Relaxed structures: Sc4AuGa3

In Sc4AuGa3, one Au atom in 4 was replaced by Li or Pt. All runs used one cell of 32 atoms, in which the atoms and the lattice relaxed.

Sc4AuGa3 (P4/mmm), relaxed in r2SCAN+SOC:
{"group": "P4/mmm", "cell": {"a": 3.369, "c": 13.29}, "sites": [["Au", "1c", 0.5, 0.5, 0], ["Ga", "1d", 0.5, 0.5, 0.5], ["Ga", "2h", 0.5, 0.5, 0.2523], ["Sc", "2g", 0, 0, 0.1257], ["Sc", "2g", 0, 0, 0.3759]]}

Sc4AuGa3 (P4/mmm), relaxed in HSE06:
{"group": "P4/mmm", "cell": {"a": 3.381, "c": 13.315}, "sites": [["Au", "1c", 0.5, 0.5, 0], ["Ga", "1d", 0.5, 0.5, 0.5], ["Ga", "2h", 0.5, 0.5, 0.2525], ["Sc", "2g", 0, 0, 0.1259], ["Sc", "2g", 0, 0, 0.3759]]}

Li substituting for Au in Sc4AuGa3 (P4/mmm), 1 in 4, relaxed in r2SCAN:
{"group": "I4/mmm", "cell": {"a": 6.729, "c": 26.634}, "sites": [["Au", "2a", 0, 0, 0], ["Au", "4c", 0, 0.5, 0], ["Ga", "4d", 0, 0.5, 0.25], ["Ga", "4e", 0, 0, 0.13], ["Ga", "4e", 0, 0, 0.2467], ["Ga", "4e", 0, 0, 0.3795], ["Ga", "8g", 0, 0.5, 0.1263], ["Li", "2b", 0, 0, 0.5], ["Sc", "16m", 0.2435, 0.2435, 0.312], ["Sc", "16m", 0.2471, 0.2471, 0.0632]]}

Li substituting for Au in Sc4AuGa3 (P4/mmm), 1 in 4, relaxed in PBEsol:
{"group": "I4/mmm", "cell": {"a": 6.664, "c": 26.422}, "sites": [["Au", "2a", 0, 0, 0], ["Au", "4c", 0, 0.5, 0], ["Ga", "4d", 0, 0.5, 0.25], ["Ga", "4e", 0, 0, 0.1298], ["Ga", "4e", 0, 0, 0.247], ["Ga", "4e", 0, 0, 0.379], ["Ga", "8g", 0, 0.5, 0.1262], ["Li", "2b", 0, 0, 0.5], ["Sc", "16m", 0.2441, 0.2441, 0.3119], ["Sc", "16m", 0.2477, 0.2477, 0.0632]]}

Li substituting for Au in Sc4AuGa3 (P4/mmm), 1 in 4, relaxed in r2SCAN+SOC:
{"group": "I4/mmm", "cell": {"a": 6.724, "c": 26.628}, "sites": [["Au", "2a", 0, 0, 0], ["Au", "4c", 0, 0.5, 0], ["Ga", "4d", 0, 0.5, 0.25], ["Ga", "4e", 0, 0, 0.1301], ["Ga", "4e", 0, 0, 0.2466], ["Ga", "4e", 0, 0, 0.3798], ["Ga", "8g", 0, 0.5, 0.1262], ["Li", "2b", 0, 0, 0.5], ["Sc", "16m", 0.2433, 0.2433, 0.3121], ["Sc", "16m", 0.2466, 0.2466, 0.063]]}

Li substituting for Au in Sc4AuGa3 (P4/mmm), 1 in 4, relaxed in HSE06:
{"group": "I4/mmm", "cell": {"a": 6.745, "c": 26.686}, "sites": [["Au", "2a", 0, 0, 0], ["Au", "4c", 0, 0.5, 0], ["Ga", "4d", 0, 0.5, 0.25], ["Ga", "4e", 0, 0, 0.1296], ["Ga", "4e", 0, 0, 0.2468], ["Ga", "4e", 0, 0, 0.3791], ["Ga", "8g", 0, 0.5, 0.1261], ["Li", "2b", 0, 0, 0.5], ["Sc", "16m", 0.2436, 0.2436, 0.3121], ["Sc", "16m", 0.2475, 0.2475, 0.0629]]}

Pt substituting for Au in Sc4AuGa3 (P4/mmm), 1 in 4, relaxed in r2SCAN:
{"group": "I4/mmm", "cell": {"a": 6.731, "c": 26.519}, "sites": [["Au", "2a", 0, 0, 0], ["Au", "4c", 0, 0.5, 0], ["Ga", "4d", 0, 0.5, 0.25], ["Ga", "4e", 0, 0, 0.124], ["Ga", "4e", 0, 0, 0.2514], ["Ga", "4e", 0, 0, 0.3727], ["Ga", "8g", 0, 0.5, 0.1256], ["Pt", "2b", 0, 0, 0.5], ["Sc", "16m", 0.2462, 0.2462, 0.4379], ["Sc", "16m", 0.2479, 0.2479, 0.1876]]}

Pt substituting for Au in Sc4AuGa3 (P4/mmm), 1 in 4, relaxed in PBEsol:
{"group": "I4/mmm", "cell": {"a": 6.672, "c": 26.254}, "sites": [["Au", "2a", 0, 0, 0], ["Au", "4c", 0, 0.5, 0], ["Ga", "4d", 0, 0.5, 0.25], ["Ga", "4e", 0, 0, 0.1241], ["Ga", "4e", 0, 0, 0.2512], ["Ga", "4e", 0, 0, 0.3727], ["Ga", "8g", 0, 0.5, 0.1257], ["Pt", "2b", 0, 0, 0.5], ["Sc", "16m", 0.2461, 0.2461, 0.4377], ["Sc", "16m", 0.248, 0.248, 0.1877]]}

Pt substituting for Au in Sc4AuGa3 (P4/mmm), 1 in 4, relaxed in r2SCAN+SOC:
{"group": "I4/mmm", "cell": {"a": 6.728, "c": 26.499}, "sites": [["Au", "2a", 0, 0, 0], ["Au", "4c", 0, 0.5, 0], ["Ga", "4d", 0, 0.5, 0.25], ["Ga", "4e", 0, 0, 0.124], ["Ga", "4e", 0, 0, 0.2513], ["Ga", "4e", 0, 0, 0.373], ["Ga", "8g", 0, 0.5, 0.1255], ["Pt", "2b", 0, 0, 0.5], ["Sc", "16m", 0.2464, 0.2464, 0.4382], ["Sc", "16m", 0.248, 0.248, 0.1875]]}

Pt substituting for Au in Sc4AuGa3 (P4/mmm), 1 in 4, relaxed in HSE06:
{"group": "I4/mmm", "cell": {"a": 6.75, "c": 26.549}, "sites": [["Au", "2a", 0, 0, 0], ["Au", "4c", 0, 0.5, 0], ["Ga", "4d", 0, 0.5, 0.25], ["Ga", "4e", 0, 0, 0.1238], ["Ga", "4e", 0, 0, 0.2515], ["Ga", "4e", 0, 0, 0.3726], ["Ga", "8g", 0, 0.5, 0.1255], ["Pt", "2b", 0, 0, 0.5], ["Sc", "16m", 0.2461, 0.2461, 0.4383], ["Sc", "16m", 0.2476, 0.2476, 0.1875]]}
